Relaxed structures: Ga3AlO6

In Ga3AlO6, every Ga atom was replaced by Sc, Y or In. Each began in the structure of Ga3AlO6, and the atoms and the lattice relaxed within its symmetry.

Sc3AlO6 (Cm), relaxed in PBEsol (Quantum ESPRESSO):
{"group": "Cm", "cell": {"a": 12.852, "b": 3.183, "c": 6.023, "beta": 102.85}, "sites": [["Al", "2a", 0.0904, 0, 0.7914], ["O", "2a", 0.0169, 0.5, 0.7522], ["O", "2a", 0.1554, 0, 0.0893], ["O", "2a", 0.1691, 0, 0.5748], ["O", "2a", 0.3229, 0.5, 0.4373], ["O", "2a", 0.3397, 0.5, 0.8876], ["O", "2a", 0.496, 0, 0.2656], ["Sc", "2a", 0.1565, 0.5, 0.3127], ["Sc", "2a", 0.3429, 0, 0.6829], ["Sc", "2a", 0.4102, 0.5, 0.2061]]}

Y3AlO6 (Cm), relaxed in PBEsol (Quantum ESPRESSO):
{"group": "Cm", "cell": {"a": 13.202, "b": 3.457, "c": 6.096, "beta": 92.93}, "sites": [["Al", "2a", 0.0932, 0, 0.8208], ["O", "2a", 0.0342, 0.5, 0.796], ["O", "2a", 0.1153, 0, 0.1135], ["O", "2a", 0.1742, 0, 0.5986], ["O", "2a", 0.3118, 0.5, 0.3748], ["O", "2a", 0.3562, 0.5, 0.8354], ["O", "2a", 0.4759, 0, 0.3409], ["Y", "2a", 0.1476, 0.5, 0.3569], ["Y", "2a", 0.3602, 0, 0.6145], ["Y", "2a", 0.4314, 0.5, 0.1485]]}

In3AlO6 (Cm), relaxed in PBEsol (Quantum ESPRESSO) (doubtful):
{"group": "Cm", "cell": {"a": 12.947, "b": 3.275, "c": 6.049, "beta": 97.78}, "sites": [["Al", "2a", 0.0892, 0, 0.8022], ["In", "2a", 0.1561, 0.5, 0.3241], ["In", "2a", 0.3486, 0, 0.6536], ["In", "2a", 0.4232, 0.5, 0.1692], ["O", "2a", 0.0207, 0.5, 0.779], ["O", "2a", 0.1412, 0, 0.0912], ["O", "2a", 0.1693, 0, 0.5816], ["O", "2a", 0.3218, 0.5, 0.4137], ["O", "2a", 0.3369, 0.5, 0.8703], ["O", "2a", 0.493, 0, 0.315]]}

Sc3AlO6 (Cm), held on the lattice of Ga3AlO6, relaxed in PBEsol (Quantum ESPRESSO) (doubtful):
{"group": "Cm", "cell": {"a": 12.198, "b": 3.024, "c": 5.767, "beta": 103.56}, "sites": [["Al", "2a", 0.4036, 0.5, 0.2034], ["O", "2a", 0.0054, 0.5, 0.7992], ["O", "2a", 0.1707, 0, 0.5336], ["O", "2a", 0.1857, 0, 0.0982], ["O", "2a", 0.3255, 0.5, 0.9082], ["O", "2a", 0.3352, 0.5, 0.4381], ["O", "2a", 0.4831, 0, 0.2569], ["Sc", "2a", 0.0953, 0, 0.7851], ["Sc", "2a", 0.1553, 0.5, 0.2902], ["Sc", "2a", 0.3403, 0, 0.687]]}
